Computed properties of PbGe6S2Se5 (C2/m)

PbGe6S2Se5 was built from SnGe6S2Se5 (C2/m; itself made from GeSe by substitution) by replacing Sn by Pb.

GPAW relaxed the cell in PBEsol, with GPAW's PBE PAW data sets, plane waves to 550 eV, Gaussian smearing of 0.1 eV. A copy was also relaxed with the machine-learned potential PET-MAD-S 1.6.

Computing times, on virtual CPUs of a shared Intel Xeon server
Method | k-points | One run
PBEsol (GPAW) | 9×9×3 | 3.7 min on 8 CPUs
r2SCAN (VASP) | 9×9×3 | not given
PET-MAD-S 1.6 | n/a | under 1 s on 1 CPU
One run is the wall time to compute the 14-atom cell from scratch, at fixed geometry with those k-points, plus any analysis of its bands, orbitals and charges, which differs between methods.

A machine-learned potential finds that this structure, once disturbed, distorts and gains at least 16 meV per atom. The formation energy's elemental references include the S8 molecule. The density of states is a broadened average over interpolated bands, and can be 20% or more from the value at the Fermi level itself.

data_PbGe6S2Se5
_symmetry_space_group_name_H-M 'C2/m'
_symmetry_Int_Tables_number 12
_cell_length_a 12.994
_cell_length_b 3.938
_cell_length_c 11.988
_cell_angle_alpha 90
_cell_angle_beta 94.89
_cell_angle_gamma 90
loop_
_atom_site_label
_atom_site_fract_x
_atom_site_fract_y
_atom_site_fract_z
S1 0.2767 0 0.6442
Ge1 0.0824 0 0.2939
Ge2 0.3567 0 0.4297
Ge3 0.7882 0 0.1635
Se1 0.1592 0 0.0854
Se2 0.4393 0 0.2335
Se3 0 0 0.5
Pb1 0 0.5 0

At 0 K, PET-MAD-S 1.6 finds it unstable, with imaginary vibration at the zone centre (down to 101i cm⁻¹).

Formation energy (eV/atom): PBEsol gives −0.281, PET-MAD-S 1.6 gives −0.215
Volume per atom (Å³): PBEsol gives 21.83, PET-MAD-S 1.6 gives 23.39
Bulk modulus (GPa): PET-MAD-S 1.6 gives 39
Density of states within 0.4 eV of E_F (states/eV per atom): PBEsol gives 0.06

It has no band gap in PBEsol.